Computed properties of Mg2AgAlS4 (I-42m)

The starting structure is a calculated one, made by putting other elements into a structure from the Materials Project or the Crystallography Open Database and relaxing it with the learned potential PET-OMat.

Method
The geometry is from HSE06 (our DFT code, 420 eV cutoff) under symmetry constraints. Values from r2SCAN (our DFT code) and the machine-learned potential MACE-MPA-0 follow a separate relaxation.

Computing times, on virtual CPUs of a shared AMD EPYC server
Method | k-points | One run
HSE06 (our DFT code) | 6×6×6 | 91 s on 4 CPUs
HSE06 (VASP) | 3×3×3 | not given
r2SCAN (our DFT code) | 6×6×6 | 54 s on 1 CPU
r2SCAN+rVV10 (our DFT code) | 6×6×6 | 29 s on 1 CPU
HSE12s (our DFT code) | 4×4×4 | 82 s on 1 CPU
MACE-MPA-0 | n/a | under 1 s on 1 CPU
One run is the wall time to compute the 8-atom cell from scratch, at fixed geometry with those k-points, plus any analysis of its bands, orbitals and charges, which differs between methods. Semilocal runs correct the energies, forces and stresses of HSE06 (VASP) for a coarse k-mesh, and a single run's time leaves them out.

The formation energy's elemental references include the S8 molecule.

Structure
The crystal is tetragonal (I-42m). Its primitive cell in POSCAR format:
Mg2AgAlS4
1.0
-2.863 -2.863 5.3813
2.863 2.863 5.3813
-2.863 2.863 -5.3813
Mg Al S Ag
2 1 4 1
Direct
0.75 0.25 0.5
0.25 0.75 0.5
0.5 0.5 0
0.1511 0.1511 0.5483
0.8489 0.3972 0
0.6028 0.6028 0.4517
0.3972 0.8489 0
0 0 0

Mg has 4 S at 2.45 Å; Al has 4 S at 2.26 Å; Ag has 4 S at 2.59 Å.

Properties
Property | Method and value
Band gap (eV) | HSE06 gives 3.52, r2SCAN gives 2.95
Formation energy (eV/atom) | HSE06 gives −1.249, r2SCAN gives −1.306, MACE-MPA-0 gives −1.103
Volume per atom (Å³) | HSE06 gives 22.06, r2SCAN gives 21.97, MACE-MPA-0 gives 22.40
Bulk modulus (GPa) | MACE-MPA-0 gives 58
Harmonic-mean electron mass (m_e) | r2SCAN gives 0.261
Harmonic-mean hole mass (m_e) | r2SCAN gives 1.77

In HSE06 the gap is indirect; the conduction edge is mainly S s and Ag s.

Stability
At 0 K, PBEsol in our DFT code finds no imaginary vibration at the zone centre.